Relaxed structures: FeSeO4

In FeSeO4, every Se atom was replaced by S or Te. Each began in the structure of FeSeO4, and the atoms and the lattice relaxed within its symmetry.

FeSO4 (Cmcm), spin-polarized, relaxed in PBEsol:
{"group": "Cmcm", "cell": {"a": 5.376, "b": 8.015, "c": 6.188}, "sites": [["Fe", "4a", 0, 0, 0], ["O", "8f", 0, 0.2483, 0.0517], ["O", "8g", 0.227, 0.4608, 0.25], ["S", "4c", 0, 0.3498, 0.25]]}

FeSO4 (Cmcm), held on the lattice of FeSeO4, spin-polarized, relaxed in PBEsol:
{"group": "Cmcm", "cell": {"a": 6.407, "b": 6.959, "c": 5.839}, "sites": [["Fe", "4a", 0, 0, 0], ["O", "8f", 0, 0.2927, 0.0393], ["O", "8g", 0.1836, 0.022, 0.75], ["S", "4c", 0, 0.4134, 0.25]]}
